Relaxed structures: Ti2CrCN2

One point defect at a time was put into Ti2CrCN2: N vacancy (next to 1 Cr and 5 Ti); Cr vacancy; N interstitial. The perfect cell has 30 atoms. Its lattice was held, and the atoms relaxed.

Ti2CrCN2 (I4mm), spin-polarized, not the ground state, relaxed in PBEsol:
{"group": "I4mm", "cell": {"a": 2.973, "c": 12.5}, "sites": [["C", "2a", 0, 0, 0.165], ["Cr", "2a", 0, 0, 0.0028], ["N", "2a", 0, 0, 0.4988], ["N", "2a", 0, 0, 0.8361], ["Ti", "2a", 0, 0, 0.3351], ["Ti", "2a", 0, 0, 0.6622]]}

A neutral N vacancy (next to 1 Cr and 5 Ti) in Ti2CrCN2 (I4mm), 30-atom cell, spin-polarized, not the ground state, relaxed in r2SCAN:
{"group": "I4", "cell": {"a": 6.71, "c": 12.639}, "sites": [["C", "2a", 0, 0, 0.6345], ["C", "8c", 0.0996, 0.7014, 0.1331], ["Cr", "2a", 0, 0, 0.7958], ["Cr", "8c", 0.1011, 0.6989, 0.2977], ["N", "2a", 0, 0, 0.301], ["N", "8c", 0.0996, 0.702, 0.802], ["N", "8c", 0.1016, 0.6981, 0.4638], ["Ti", "2a", 0, 0, 0.1439], ["Ti", "2a", 0, 0, 0.4663], ["Ti", "8c", 0.1021, 0.699, 0.6379], ["Ti", "8c", 0.1095, 0.686, 0.9642]]}

A neutral N vacancy (next to 1 Cr and 5 Ti) in Ti2CrCN2 (I4mm), 30-atom cell, spin-polarized, not the ground state, relaxed in PBEsol:
{"group": "I4", "cell": {"a": 6.648, "c": 12.5}, "sites": [["C", "2a", 0, 0, 0.6355], ["C", "8c", 0.0996, 0.7012, 0.1345], ["Cr", "2a", 0, 0, 0.7923], ["Cr", "8c", 0.0992, 0.6991, 0.2972], ["N", "2a", 0, 0, 0.3007], ["N", "8c", 0.099, 0.7041, 0.8022], ["N", "8c", 0.1014, 0.6983, 0.4637], ["Ti", "2a", 0, 0, 0.1443], ["Ti", "2a", 0, 0, 0.4663], ["Ti", "8c", 0.1017, 0.6987, 0.6379], ["Ti", "8c", 0.1093, 0.6865, 0.9638]]}

A neutral Cr vacancy in Ti2CrCN2 (I4mm), 30-atom cell, spin-polarized, not the ground state, relaxed in r2SCAN:
{"group": "I4", "cell": {"a": 6.71, "c": 12.639}, "sites": [["C", "2a", 0, 0, 0.8289], ["C", "8c", 0.1018, 0.6994, 0.3343], ["Cr", "8c", 0.1088, 0.6963, 0.499], ["N", "2a", 0, 0, 0.1689], ["N", "2a", 0, 0, 0.5008], ["N", "8c", 0.1027, 0.6998, 0.6638], ["N", "8c", 0.1037, 0.6795, 0.0017], ["Ti", "2a", 0, 0, 0.3395], ["Ti", "2a", 0, 0, 0.6629], ["Ti", "8c", 0.0968, 0.7044, 0.1611], ["Ti", "8c", 0.0984, 0.7025, 0.8405]]}

A neutral Cr vacancy in Ti2CrCN2 (I4mm), 30-atom cell, spin-polarized, not the ground state, relaxed in PBEsol:
{"group": "I4", "cell": {"a": 6.648, "c": 12.5}, "sites": [["C", "2a", 0, 0, 0.8304], ["C", "8c", 0.1017, 0.6997, 0.3357], ["Cr", "8c", 0.1141, 0.6931, 0.4981], ["N", "2a", 0, 0, 0.1673], ["N", "2a", 0, 0, 0.5005], ["N", "8c", 0.1018, 0.7, 0.6639], ["N", "8c", 0.1043, 0.6758, 0.001], ["Ti", "2a", 0, 0, 0.3412], ["Ti", "2a", 0, 0, 0.6607], ["Ti", "8c", 0.0972, 0.704, 0.1631], ["Ti", "8c", 0.0981, 0.7025, 0.8389]]}

A neutral N interstitial in Ti2CrCN2 (I4mm), 30-atom cell, spin-polarized, not the ground state, relaxed in r2SCAN:
31
Lattice="-6.0017 3.0009 0 3.0009 6.0017 0 4.5013 1.5004 -6.3195" pbc="T T T"
Cr 4.316 4.45 -6.277
Cr 1.452 4.55 -6.28
Cr -1.412 4.65 -6.277
Cr 1.567 7.453 -6.271
Cr 4.338 7.648 -6.271
Ti -0.048 9.051 -4.338
Ti 2.948 3.034 -4.246
Ti -0.038 3.061 -4.235
C 1.452 4.55 -4.184
C 4.439 4.537 -4.208
C -1.535 4.562 -4.208
Ti 2.942 6.039 -4.235
Ti -0.044 6.066 -4.246
C 1.465 7.544 -4.204
C 4.44 7.557 -4.204
Ti 1.46 1.563 -2.101
N -3.049 3.049 -2.105
N -0.068 3.023 -2.088
Ti -1.558 4.536 -2.107
N -3.024 6.032 -2.092
N -0.074 6.068 -2.092
N 2.972 6.076 -2.088
Ti 1.444 7.536 -2.101
Ti -1.54 7.564 -2.107
Ti 1.452 4.55 -2.044
N -1.615 1.479 -0.013
N -1.582 4.468 -0.013
N 0.791 4.546 -0.049
N -4.483 4.619 -0.013
N 2.114 4.554 -0.049
N -1.516 7.632 -0.013

A neutral N interstitial in Ti2CrCN2 (I4mm), 30-atom cell, spin-polarized, not the ground state, relaxed in PBEsol:
31
Lattice="-5.946 2.973 0 2.973 5.946 0 4.4595 1.4865 -6.2501" pbc="T T T"
Cr 4.524 1.765 -6.176
Cr 4.299 4.277 -6.176
Cr 1.439 4.507 -6.187
Cr 1.741 7.495 -6.162
Cr 4.11 7.466 -6.162
Ti -0.048 8.967 -4.264
Ti -0.043 3.026 -4.201
Ti 2.928 3.001 -4.221
C -1.521 4.533 -4.176
C 1.439 4.507 -4.164
C 4.398 4.482 -4.176
Ti -0.051 6.014 -4.221
Ti 2.92 5.989 -4.201
C 1.466 7.485 -4.177
C 4.384 7.476 -4.177
Ti 1.437 1.556 -2.076
N -3.021 3.021 -2.08
N -0.066 3.001 -2.063
Ti -1.541 4.509 -2.1
Ti 1.439 4.507 -2.109
N -3.003 5.989 -2.061
N -0.066 5.999 -2.061
N 2.943 6.014 -2.063
Ti -1.528 7.479 -2.1
Ti 1.44 7.459 -2.076
N -1.635 1.386 -0.017
N -1.55 4.386 -0.015
N 0.782 4.449 -0.013
N 2.095 4.566 -0.013
N -4.407 4.656 -0.017
N -1.519 7.601 -0.015
